Relaxed structures: Y4SeS2

Films of Y4SeS2 with (10-11) faces were cut to different thicknesses. Each has the bulk's composition, and bare surfaces. Indices refer to the conventional cell of the ordered crystal (R-3m). The in-plane lattice was held at the bulk's, and all atoms relaxed.

Y4SeS2 (R-3m), relaxed in r2SCAN+D3(BJ):
{"group": "R-3m", "cell": {"a": 3.885, "c": 38.279}, "sites": [["S", "6c", 0, 0, 0.4205], ["Se", "3a", 0, 0, 0], ["Y", "6c", 0, 0, 0.1288], ["Y", "6c", 0, 0, 0.2854]]}

The (10-11) surface of Y4SeS2 (R-3m), 6.6 Å film, relaxed in r2SCAN:
14
Lattice="13.0135 -0.0073 0 -0.5844 3.8633 0 0 0 19.1174" pbc="T T F"
S 3.547 0.537 6.359
Y 4.773 2.698 7.222
Y 10.561 3.573 7.167
Se -0.173 1.95 7.776
Y 2.072 0.313 8.619
Y 8.185 1.238 8.617
S 3.439 2.496 9.526
S 9.571 3.424 9.591
Y 5.41 0.818 10.501
Y 11.522 1.743 10.498
Se 0.754 0.114 11.341
Y 8.237 3.222 11.895
Y 2.449 2.346 11.95
S 10.047 1.52 12.759

The (10-11) surface of Y4SeS2 (R-3m), 6.6 Å film, relaxed in PBEsol:
14
Lattice="12.8696 0.0001 0 -0.5758 3.8063 0 0 0 19.1174" pbc="T T F"
S 3.475 0.526 6.389
Y 4.691 2.656 7.249
Y 10.467 3.53 7.211
Se -0.157 1.923 7.768
Y 8.096 1.225 8.627
Y 2.047 0.31 8.669
S 3.421 2.464 9.536
S 9.449 3.376 9.581
Y 11.398 1.724 10.449
Y 5.349 0.809 10.49
Se 0.733 0.111 11.349
Y 2.402 2.31 11.907
Y 8.179 3.184 11.869
S 9.97 1.508 12.729

The (10-11) surface of Y4SeS2 (R-3m), 6.6 Å film, relaxed in r2SCAN+D3(BJ):
14
Lattice="12.9509 -0.0057 0 -0.5811 3.8417 0 0 0 19.1174" pbc="T T F"
S 3.518 0.532 6.362
Y 4.756 2.684 7.225
Y 10.496 3.552 7.157
Se -0.178 1.938 7.775
Y 2.054 0.311 8.619
Y 8.134 1.23 8.614
S 3.423 2.483 9.531
S 9.525 3.406 9.587
Y 5.395 0.816 10.503
Y 11.475 1.736 10.498
Se 0.757 0.114 11.342
Y 8.192 3.204 11.892
Y 2.452 2.336 11.961
S 10.011 1.514 12.755

The (10-11) surface of Y4SeS2 (R-3m), 10.0 Å film, relaxed in r2SCAN:
21
Lattice="13.0135 -0.0073 0 -0.5844 3.8633 0 0 0 22.4385" pbc="T T F"
S 3.556 0.538 6.468
Y 10.495 3.563 7.083
Y 4.787 2.7 7.363
Se -0.207 1.945 7.661
Y 1.985 0.3 8.584
Y 8.156 1.234 8.557
S 9.481 3.41 9.485
S 3.33 2.48 9.664
Y 11.399 1.724 10.257
Y 5.423 0.82 10.614
Se 0.582 0.088 11.219
Y 8.171 3.212 11.824
Y 2.195 2.308 12.181
S 10.263 1.552 12.775
S 4.112 0.622 12.954
Y 5.437 2.798 13.881
Y 11.608 3.732 13.854
Se 0.787 2.095 14.777
Y 8.806 1.332 15.075
Y 3.099 0.469 15.355
S 10.038 3.494 15.971

The (10-11) surface of Y4SeS2 (R-3m), 10.0 Å film, relaxed in PBEsol:
21
Lattice="12.8696 0.0001 0 -0.5758 3.8063 0 0 0 22.4385" pbc="T T F"
S 3.482 0.527 6.512
Y 10.399 3.52 7.154
Y 4.699 2.658 7.402
Se -0.204 1.916 7.691
Y 8.058 1.219 8.583
Y 1.958 0.296 8.662
S 9.358 3.362 9.501
S 3.316 2.448 9.685
Y 11.272 1.705 10.277
Y 5.335 0.807 10.619
Se 0.576 0.087 11.219
Y 8.11 3.173 11.82
Y 2.173 2.275 12.161
S 10.129 1.532 12.754
S 4.088 0.618 12.937
Y 11.487 3.684 13.777
Y 5.388 2.762 13.855
Se 0.78 2.065 14.748
Y 8.746 1.323 15.037
Y 3.046 0.461 15.284
S 9.964 3.454 15.926

The (10-11) surface of Y4SeS2 (R-3m), 10.0 Å film, relaxed in r2SCAN+D3(BJ):
21
Lattice="12.9509 -0.0057 0 -0.5811 3.8417 0 0 0 22.4385" pbc="T T F"
S 3.524 0.533 6.472
Y 10.435 3.543 7.082
Y 4.764 2.686 7.368
Se -0.21 1.933 7.666
Y 1.97 0.298 8.596
Y 8.106 1.226 8.561
S 9.432 3.392 9.486
S 3.317 2.467 9.671
Y 11.347 1.716 10.26
Y 5.402 0.817 10.617
Se 0.579 0.088 11.219
Y 8.127 3.194 11.822
Y 2.182 2.295 12.179
S 10.212 1.545 12.768
S 4.096 0.62 12.952
Y 11.558 3.713 13.842
Y 5.422 2.785 13.878
Se 0.788 2.084 14.772
Y 8.764 1.326 15.071
Y 3.094 0.468 15.356
S 10.005 3.478 15.966

The (10-11) surface of Y4SeS2 (R-3m), 13.3 Å film, relaxed in r2SCAN:
28
Lattice="13.0135 -0.0073 0 -0.5844 3.8633 0 0 0 25.7596" pbc="T T F"
S 3.566 0.539 6.45
Y 10.485 3.562 7.024
Y 4.783 2.699 7.376
Se -0.213 1.944 7.625
Y 1.988 0.301 8.546
Y 8.127 1.229 8.506
S 9.457 3.406 9.421
S 3.329 2.479 9.68
Y 11.369 1.72 10.215
Y 5.424 0.82 10.673
Se 0.563 0.085 11.151
Y 8.153 3.209 11.767
Y 2.158 2.302 12.129
S 10.149 1.535 12.69
S 4.028 0.609 13.07
Y 11.434 3.705 13.631
Y 5.44 2.799 13.992
Se 0.6 2.067 14.608
Y 8.753 1.324 15.087
Y 2.808 0.425 15.544
S 10.263 3.528 16.079
S 4.136 2.601 16.339
Y 12.189 1.844 17.214
Y 6.05 0.915 17.253
Se 1.376 0.208 18.135
Y 8.809 3.308 18.384
Y 3.108 2.446 18.736
S 10.611 1.605 19.31

The (10-11) surface of Y4SeS2 (R-3m), 13.3 Å film, relaxed in PBEsol:
28
Lattice="12.8696 0.0001 0 -0.5758 3.8063 0 0 0 25.7596" pbc="T T F"
S 3.492 0.528 6.508
Y 10.391 3.519 7.119
Y 4.692 2.656 7.431
Se -0.21 1.915 7.686
Y 1.967 0.298 8.646
Y 8.029 1.215 8.557
S 9.331 3.358 9.466
S 3.316 2.448 9.719
Y 11.243 1.701 10.257
Y 5.33 0.806 10.689
Se 0.548 0.083 11.186
Y 8.072 3.168 11.786
Y 2.137 2.27 12.129
S 10.015 1.515 12.696
S 4.007 0.606 13.064
Y 11.309 3.657 13.631
Y 5.374 2.76 13.973
Se 0.604 2.038 14.573
Y 8.691 1.315 15.07
Y 2.779 0.42 15.503
S 10.13 3.479 16.041
S 4.114 2.569 16.294
Y 12.054 1.823 17.113
Y 5.992 0.906 17.203
Se 1.362 0.206 18.073
Y 8.754 3.271 18.329
Y 3.054 2.409 18.641
S 10.529 1.593 19.252

The (10-11) surface of Y4SeS2 (R-3m), 13.3 Å film, relaxed in r2SCAN+D3(BJ):
28
Lattice="12.9509 -0.0057 0 -0.5811 3.8417 0 0 0 25.7596" pbc="T T F"
S 3.534 0.535 6.462
Y 10.424 3.542 7.031
Y 4.76 2.685 7.387
Se -0.216 1.932 7.639
Y 8.076 1.222 8.519
Y 1.974 0.299 8.567
S 9.409 3.388 9.431
S 3.315 2.466 9.694
Y 11.318 1.712 10.227
Y 5.398 0.817 10.682
Se 0.561 0.085 11.16
Y 8.104 3.191 11.769
Y 2.147 2.29 12.134
S 10.094 1.527 12.687
S 4.015 0.607 13.072
Y 11.381 3.686 13.625
Y 5.424 2.785 13.99
Se 0.597 2.055 14.6
Y 8.711 1.318 15.078
Y 2.791 0.422 15.533
S 10.212 3.51 16.066
S 4.119 2.588 16.329
Y 6.033 0.913 17.24
Y 12.135 1.836 17.193
Se 1.374 0.208 18.12
Y 8.768 3.291 18.372
Y 3.103 2.434 18.728
S 10.574 1.6 19.298

The (10-11) surface of Y4SeS2 (R-3m), 16.6 Å film, relaxed in r2SCAN:
35
Lattice="13.0135 -0.0073 0 -0.5844 3.8633 0 0 0 29.0807" pbc="T T F"
S 3.564 0.539 6.429
Y 10.473 3.56 6.987
Y 4.783 2.699 7.356
Se -0.214 1.943 7.586
Y 1.984 0.3 8.523
Y 8.114 1.227 8.491
S 9.456 3.406 9.389
S 3.331 2.48 9.654
Y 11.375 1.721 10.169
Y 5.405 0.818 10.682
Se 0.566 0.086 11.127
Y 8.119 3.204 11.72
Y 2.179 2.305 12.101
S 10.128 1.532 12.625
S 4.044 0.612 13.091
Y 11.401 3.7 13.597
Y 5.433 2.798 14.066
Se 0.581 2.064 14.54
Y 8.743 1.323 15.015
Y 2.775 0.42 15.484
S 10.131 3.508 15.99
S 4.047 2.588 16.456
Y 11.997 1.815 16.98
Y 6.057 0.916 17.361
Se 1.181 0.179 17.954
Y 8.77 3.303 18.399
Y 2.801 2.4 18.912
S 10.844 1.64 19.426
S 4.72 0.714 19.691
Y 6.061 2.893 20.59
Y 12.191 3.82 20.557
Se 1.376 2.184 21.494
Y 9.393 1.421 21.725
Y 3.702 0.56 22.093
S 10.611 3.581 22.652

The (10-11) surface of Y4SeS2 (R-3m), 16.6 Å film, relaxed in PBEsol:
35
Lattice="12.8696 0.0001 0 -0.5758 3.8063 0 0 0 29.0807" pbc="T T F"
S 3.489 0.528 6.518
Y 10.376 3.516 7.109
Y 4.691 2.656 7.44
Se -0.218 1.914 7.676
Y 8.013 1.212 8.567
Y 1.959 0.296 8.652
S 9.326 3.357 9.459
S 3.311 2.448 9.72
Y 11.24 1.7 10.24
Y 5.305 0.802 10.721
Se 0.545 0.082 11.187
Y 8.035 3.162 11.761
Y 2.148 2.272 12.131
S 9.987 1.511 12.66
S 4.018 0.608 13.104
Y 11.275 3.652 13.613
Y 5.363 2.758 14.063
Se 0.576 2.034 14.54
Y 8.658 1.31 15.017
Y 2.747 0.415 15.468
S 10.003 3.46 15.977
S 4.034 2.557 16.42
Y 11.873 1.796 16.95
Y 5.986 0.906 17.319
Se 1.182 0.179 17.894
Y 8.717 3.265 18.36
Y 2.781 2.367 18.841
S 10.71 1.62 19.36
S 4.695 0.71 19.622
Y 12.063 3.771 20.429
Y 6.008 2.856 20.514
Se 1.369 2.154 21.405
Y 9.33 1.411 21.64
Y 3.645 0.551 21.972
S 10.532 3.54 22.563

The (10-11) surface of Y4SeS2 (R-3m), 16.6 Å film, relaxed in r2SCAN+D3(BJ):
35
Lattice="12.9509 -0.0057 0 -0.5811 3.8417 0 0 0 29.0807" pbc="T T F"
S 3.536 0.535 6.45
Y 10.415 3.54 7.006
Y 4.764 2.685 7.375
Se -0.215 1.932 7.61
Y 8.067 1.22 8.512
Y 1.974 0.299 8.553
S 9.408 3.388 9.41
S 3.32 2.467 9.676
Y 11.324 1.713 10.189
Y 5.381 0.814 10.7
Se 0.564 0.085 11.143
Y 8.072 3.186 11.734
Y 2.167 2.293 12.114
S 10.075 1.524 12.632
S 4.029 0.61 13.099
Y 11.349 3.682 13.6
Y 5.413 2.784 14.069
Se 0.579 2.052 14.54
Y 8.695 1.315 15.012
Y 2.759 0.417 15.481
S 10.079 3.489 15.981
S 4.033 2.575 16.449
Y 11.941 1.806 16.967
Y 6.036 0.913 17.347
Se 1.174 0.178 17.938
Y 8.727 3.285 18.381
Y 2.783 2.386 18.891
S 10.788 1.632 19.405
S 4.7 0.711 19.671
Y 12.134 3.8 20.528
Y 6.041 2.879 20.569
Se 1.372 2.172 21.471
Y 9.344 1.413 21.705
Y 3.693 0.559 22.075
S 10.572 3.564 22.631
